Relaxed structures: Ti5S8

Biaxial strain was applied to Ti5S8 in the (001) plane. Positive strain is tensile. The atoms and the rest of the lattice relaxed, so that the only stress is the imposed one.

Ti5S8 (C2/m), relaxed in r2SCAN (VASP):
{"group": "C2/m", "cell": {"a": 11.538, "b": 6.881, "c": 8.233, "beta": 133.82}, "sites": [["S", "4i", 0.0355, 0, 0.3306], ["S", "4i", 0.0414, 0.5, 0.3328], ["S", "8j", 0.2081, 0.2493, 0.1698], ["Ti", "2a", 0, 0, 0], ["Ti", "4h", 0, 0.2643, 0.5], ["Ti", "4i", 0.244, 0.5, 0.9896]]}

Ti5S8 (C2/m), relaxed in PBE (CP2K):
{"group": "C2/m", "cell": {"a": 11.647, "b": 6.868, "c": 8.269, "beta": 134.16}, "sites": [["S", "4i", 0.0366, 0, 0.3311], ["S", "4i", 0.0411, 0.5, 0.3322], ["S", "8j", 0.2078, 0.2501, 0.1698], ["Ti", "2a", 0, 0, 0], ["Ti", "4h", 0, 0.2643, 0.5], ["Ti", "4i", 0.2446, 0.5, 0.9897]]}

Ti5S8 (C2/m), -1.2% biaxial strain in the (001) plane, relaxed in r2SCAN (VASP):
{"group": "C2/m", "cell": {"a": 11.398, "b": 6.799, "c": 8.22, "beta": 133.36}, "sites": [["S", "4i", 0.0362, 0, 0.3296], ["S", "4i", 0.0433, 0.5, 0.3331], ["S", "8j", 0.2079, 0.2511, 0.1711], ["Ti", "2a", 0, 0, 0], ["Ti", "4h", 0, 0.2633, 0.5], ["Ti", "4i", 0.2431, 0.5, 0.9886]]}

Ti5S8 (C2/m), -1.2% biaxial strain in the (001) plane, relaxed in PBEsol (GPAW):
{"group": "C2/m", "cell": {"a": 11.31, "b": 6.656, "c": 8.117, "beta": 133.72}, "sites": [["S", "4i", 0.0415, 0, 0.3328], ["S", "4i", 0.0455, 0.5, 0.3321], ["S", "8j", 0.2063, 0.2542, 0.1726], ["Ti", "2a", 0, 0, 0], ["Ti", "4h", 0, 0.2617, 0.5], ["Ti", "4i", 0.2442, 0.5, 0.9894]]}

Ti5S8 (C2/m), -1.2% biaxial strain in the (001) plane, relaxed in PBE (CP2K):
{"group": "C2/m", "cell": {"a": 11.507, "b": 6.787, "c": 8.255, "beta": 133.69}, "sites": [["S", "4i", 0.0373, 0, 0.3301], ["S", "4i", 0.0428, 0.5, 0.3323], ["S", "8j", 0.2076, 0.2519, 0.1712], ["Ti", "2a", 0, 0, 0], ["Ti", "4h", 0, 0.2633, 0.5], ["Ti", "4i", 0.2438, 0.5, 0.9887]]}

Ti5S8 (C2/m), +1.2% biaxial strain in the (001) plane, relaxed in r2SCAN (VASP):
{"group": "C2/m", "cell": {"a": 11.675, "b": 6.964, "c": 8.247, "beta": 134.26}, "sites": [["S", "4i", 0.0348, 0, 0.3316], ["S", "4i", 0.0397, 0.5, 0.3326], ["S", "8j", 0.2085, 0.2475, 0.1686], ["Ti", "2a", 0, 0, 0], ["Ti", "4h", 0, 0.2653, 0.5], ["Ti", "4i", 0.2448, 0.5, 0.9903]]}

Ti5S8 (C2/m), +1.2% biaxial strain in the (001) plane, relaxed in PBEsol (GPAW):
{"group": "C2/m", "cell": {"a": 11.585, "b": 6.818, "c": 8.145, "beta": 134.66}, "sites": [["S", "4i", 0.04, 0, 0.335], ["S", "4i", 0.042, 0.5, 0.3321], ["S", "8j", 0.2067, 0.2505, 0.1693], ["Ti", "2a", 0, 0, 0], ["Ti", "4h", 0, 0.2635, 0.5], ["Ti", "4i", 0.2456, 0.5, 0.9916]]}

Ti5S8 (C2/m), +1.2% biaxial strain in the (001) plane, relaxed in PBE (CP2K):
{"group": "C2/m", "cell": {"a": 11.787, "b": 6.952, "c": 8.284, "beta": 134.61}, "sites": [["S", "4i", 0.0358, 0, 0.3321], ["S", "4i", 0.0394, 0.5, 0.3321], ["S", "8j", 0.2082, 0.2482, 0.1685], ["Ti", "2a", 0, 0, 0], ["Ti", "4h", 0, 0.2654, 0.5], ["Ti", "4i", 0.2454, 0.5, 0.9905]]}

Ti5S8 (C2/m), +2.4% biaxial strain in the (001) plane, relaxed in r2SCAN (VASP):
{"group": "C2/m", "cell": {"a": 11.752, "b": 7.047, "c": 8.264, "beta": 134.38}, "sites": [["S", "4i", 0.034, 0, 0.7356], ["S", "4i", 0.0378, 0.5, 0.7434], ["S", "8j", 0.209, 0.2457, 0.2504], ["Ti", "2a", 0, 0, 0], ["Ti", "4h", 0, 0.2663, 0.5], ["Ti", "4i", 0.2456, 0.5, 0.5004]]}

Ti5S8 (C2/m), +2.4% biaxial strain in the (001) plane, relaxed in PBEsol (GPAW):
{"group": "C2/m", "cell": {"a": 11.521, "b": 6.898, "c": 8.161, "beta": 134.1}, "sites": [["S", "4i", 0.0391, 0, 0.7423], ["S", "4i", 0.0404, 0.5, 0.7486], ["S", "8j", 0.207, 0.2484, 0.2462], ["Ti", "2a", 0, 0, 0], ["Ti", "4h", 0, 0.2644, 0.5], ["Ti", "4i", 0.2462, 0.5, 0.5]]}

Ti5S8 (C2/m), +2.4% biaxial strain in the (001) plane, relaxed in PBE (CP2K):
{"group": "C2/m", "cell": {"a": 11.733, "b": 7.034, "c": 8.302, "beta": 134.09}, "sites": [["S", "4i", 0.0349, 0, 0.7368], ["S", "4i", 0.0376, 0.5, 0.7434], ["S", "8j", 0.2086, 0.2462, 0.2499], ["Ti", "2a", 0, 0, 0], ["Ti", "4h", 0, 0.2665, 0.5], ["Ti", "4i", 0.2461, 0.5, 0.501]]}

Ti5S8 (C2/m), +2.4% biaxial strain in the (001) plane, other dimensions held, relaxed in r2SCAN (VASP):
{"group": "C2/m", "cell": {"a": 11.814, "b": 7.047, "c": 8.328, "beta": 134.5}, "sites": [["S", "4i", 0.0327, 0, 0.3306], ["S", "4i", 0.0376, 0.5, 0.3332], ["S", "8j", 0.2092, 0.2457, 0.1672], ["Ti", "2a", 0, 0, 0], ["Ti", "4h", 0, 0.2661, 0.5], ["Ti", "4i", 0.2453, 0.5, 0.99]]}

Ti5S8 (C2/m), +2.4% biaxial strain in the (001) plane, other dimensions held, relaxed in PBEsol (GPAW):
{"group": "C2/m", "cell": {"a": 11.654, "b": 6.898, "c": 8.225, "beta": 134.55}, "sites": [["S", "4i", 0.0377, 0, 0.7417], ["S", "4i", 0.0401, 0.5, 0.7472], ["S", "8j", 0.2074, 0.2484, 0.2471], ["Ti", "2a", 0, 0, 0], ["Ti", "4h", 0, 0.2641, 0.5], ["Ti", "4i", 0.2458, 0.5, 0.5]]}

Ti5S8 (C2/m), +2.4% biaxial strain in the (001) plane, other dimensions held, relaxed in PBE (CP2K):
{"group": "C2/m", "cell": {"a": 11.866, "b": 7.034, "c": 8.366, "beta": 134.54}, "sites": [["S", "4i", 0.0335, 0, 0.7361], ["S", "4i", 0.0374, 0.5, 0.7422], ["S", "8j", 0.2089, 0.2462, 0.2508], ["Ti", "2a", 0, 0, 0], ["Ti", "4h", 0, 0.2663, 0.5], ["Ti", "4i", 0.2457, 0.5, 0.5012]]}
